Relaxed structures: CaPb2Te3

In CaPb2Te3, a fraction x of the Pb atoms was replaced by Sn. Every composition used one cell of 12 atoms with 4 of these sites, and the atoms and the lattice relaxed.

Ca2SnPb3Te6 (C2), relaxed in PBEsol (our DFT code) (doubtful: it relaxed to a cell whose proportions differ from the given one's by over 8%):
{"group": "C2", "cell": {"a": 7.809, "b": 13.574, "c": 7.809, "beta": 109.44}, "sites": [["Ca", "2a", 0, 0.0016, 0], ["Ca", "2b", 0, 0.4994, 0.5], ["Pb", "2a", 0, 0.3328, 0], ["Pb", "2a", 0, 0.6658, 0], ["Pb", "2b", 0, 0.168, 0.5], ["Sn", "2b", 0, 0.8333, 0.5], ["Te", "4c", 0.2456, 0.8371, 0.2517], ["Te", "4c", 0.2463, 0.9977, 0.7468], ["Te", "4c", 0.2464, 0.6647, 0.7466]]}

Ca2SnPb3Te6 (C2), relaxed in r2SCAN (our DFT code):
{"group": "C2", "cell": {"a": 7.916, "b": 13.757, "c": 7.916, "beta": 109.43}, "sites": [["Ca", "2a", 0, 0.0012, 0], ["Ca", "2b", 0, 0.4996, 0.5], ["Pb", "2a", 0, 0.3325, 0], ["Pb", "2a", 0, 0.6665, 0], ["Pb", "2b", 0, 0.1677, 0.5], ["Sn", "2b", 0, 0.8341, 0.5], ["Te", "4c", 0.2461, 0.8373, 0.2519], ["Te", "4c", 0.2466, 0.9976, 0.747], ["Te", "4c", 0.2469, 0.6642, 0.7471]]}

Ca2SnPb3Te6 (C2), relaxed in LDA (CP2K):
{"group": "C2", "cell": {"a": 7.72, "b": 13.42, "c": 7.721, "beta": 109.39}, "sites": [["Ca", "2a", 0, 0.0012, 0], ["Ca", "2b", 0, 0.4996, 0.5], ["Pb", "2a", 0, 0.3329, 0], ["Pb", "2a", 0, 0.6659, 0], ["Pb", "2b", 0, 0.1678, 0.5], ["Sn", "2b", 0, 0.8333, 0.5], ["Te", "4c", 0.2469, 0.8365, 0.2513], ["Te", "4c", 0.2474, 0.9983, 0.7477], ["Te", "4c", 0.2474, 0.6648, 0.7476]]}

CaSnPbTe3 (Imm2), relaxed in HSE06 (our DFT code):
{"group": "Imm2", "cell": {"a": 4.549, "b": 6.422, "c": 13.688}, "sites": [["Ca", "2a", 0, 0, 0.0009], ["Pb", "2a", 0, 0, 0.6667], ["Sn", "2a", 0, 0, 0.3338], ["Te", "2b", 0, 0.5, 0.3367], ["Te", "2b", 0, 0.5, 0.6665], ["Te", "2b", 0, 0.5, 0.9954]]}

CaSnPbTe3 (started in Imm2), relaxed in LDA (CP2K):
{"group": "C2", "cell": {"a": 7.7, "b": 13.396, "c": 4.451, "beta": 125.31}, "sites": [["Ca", "2a", 0, 0.9992, 0], ["Pb", "2a", 0, 0.3335, 0], ["Sn", "2a", 0, "2/3", 0], ["Te", "2b", 0, 0.1635, 0.5], ["Te", "2b", 0, 0.5033, 0.5], ["Te", "2b", 0, 0.8337, 0.5]]}

Ca2Sn3PbTe6 (C2), relaxed in PBEsol (our DFT code) (doubtful: it relaxed to a cell whose proportions differ from the given one's by over 8%):
{"group": "C2", "cell": {"a": 7.747, "b": 13.484, "c": 7.746, "beta": 109.37}, "sites": [["Ca", "2a", 0, 0.0017, 0], ["Ca", "2b", 0, 0.4994, 0.5], ["Pb", "2b", 0, 0.1663, 0.5], ["Sn", "2a", 0, 0.3328, 0], ["Sn", "2a", 0, 0.666, 0], ["Sn", "2b", 0, 0.8346, 0.5], ["Te", "4c", 0.2456, 0.6668, 0.7517], ["Te", "4c", 0.2464, 0.835, 0.2466], ["Te", "4c", 0.2464, 0.4977, 0.2468]]}

Ca2Sn3PbTe6 (C2), relaxed in r2SCAN (our DFT code):
{"group": "C2", "cell": {"a": 7.851, "b": 13.659, "c": 7.85, "beta": 109.35}, "sites": [["Ca", "2a", 0, 0.0013, 0], ["Ca", "2b", 0, 0.4996, 0.5], ["Pb", "2b", 0, 0.1668, 0.5], ["Sn", "2a", 0, 0.3334, 0], ["Sn", "2a", 0, 0.666, 0], ["Sn", "2b", 0, 0.8343, 0.5], ["Te", "4c", 0.2459, 0.6664, 0.7519], ["Te", "4c", 0.2467, 0.4977, 0.2471], ["Te", "4c", 0.2467, 0.8352, 0.247]]}

Ca2Sn3PbTe6 (C2), relaxed in LDA (CP2K):
{"group": "C2", "cell": {"a": 7.681, "b": 13.363, "c": 7.681, "beta": 109.34}, "sites": [["Ca", "2a", 0, 0.0012, 0], ["Ca", "2b", 0, 0.4996, 0.5], ["Pb", "2b", 0, 0.1662, 0.5], ["Sn", "2a", 0, 0.3328, 0], ["Sn", "2a", 0, 0.6662, 0], ["Sn", "2b", 0, 0.8346, 0.5], ["Te", "4c", 0.2469, 0.6663, 0.7514], ["Te", "4c", 0.2474, 0.4984, 0.2478], ["Te", "4c", 0.2474, 0.835, 0.2476]]}

CaSn2Te3 (Immm), relaxed in LDA (CP2K):
{"group": "Immm", "cell": {"a": 4.43, "b": 6.249, "c": 13.337}, "sites": [["Ca", "2a", 0, 0, 0], ["Sn", "4i", 0, 0, 0.334], ["Te", "2d", 0, 0.5, 0], ["Te", "4j", 0, 0.5, 0.3336]]}
